V3MoCu4Al4 (I4mm)

V3MoCu4Al4 was modelled from VCuAl (P4/nmm) by replacing 25% of the V by Mo in an ordered pattern.

Method
The DFT code relaxed the cell in r2SCAN, with the DFT code's soft PAW datasets, plane waves to 500 eV, Gaussian smearing of 0.1 eV. A copy was also relaxed with PBEsol and the machine-learned potential PET-MAD-S 1.6.

Computing times, on virtual CPUs of a shared AMD EPYC server
Method | k-points | One run
r2SCAN | 8×8×8 | 1.7 min on 1 CPU
PBEsol | 8×8×8 | 72 s on 1 CPU
r2SCAN+SOC | 8×8×8 | 2.9 min on 2 CPUs
PET-MAD-S 1.6 | n/a | under 1 s on 1 CPU
One run is the wall time to compute the 12-atom cell from scratch, at fixed geometry with those k-points, plus any analysis of its bands, orbitals and charges, which differs between methods.

The density of states is a broadened average over interpolated bands, and can be 20% or more from the value at the Fermi level itself.

Structure
The crystal is tetragonal (I4mm). Its primitive cell in POSCAR format:
V3MoCu4Al4
1.0
-3.0931 3.0931 0
-3.0931 -3.0931 0
3.0931 0 8.4394
Al Mo V Cu
4 1 3 4
Direct
0.1183 0.1183 0.7365
0.6186 0.6186 0.7371
0.3818 0.8818 0.2635
0.8818 0.3818 0.2635
0.787 0.787 0.0741
0.279 0.279 0.0581
0.716 0.216 0.9321
0.216 0.716 0.9321
0.9589 0.9589 0.4179
0.4596 0.4596 0.4192
0.5415 0.0415 0.583
0.0415 0.5415 0.583

Properties
Formation energy (eV/atom): r2SCAN gives −0.216, PBEsol gives −0.196, PET-MAD-S 1.6 gives −0.200
Volume per atom (Å³): r2SCAN gives 13.46, PBEsol gives 13.30, PET-MAD-S 1.6 gives 13.44
Bulk modulus (GPa): PBEsol gives 156
Density of states within 0.4 eV of E_F (states/eV per atom): r2SCAN gives 0.46, PBEsol gives 0.50
Shear modulus (GPa): PBEsol gives 77

It has no band gap in r2SCAN.

Stability
At 0 K, r2SCAN finds no imaginary vibration at the zone centre, though PET-MAD-S 1.6 finds a vibration that is very soft or unstable. Its r2SCAN energy of mixing from VCuAl and MoCuAl in the P4/nmm structure is −6 meV/atom.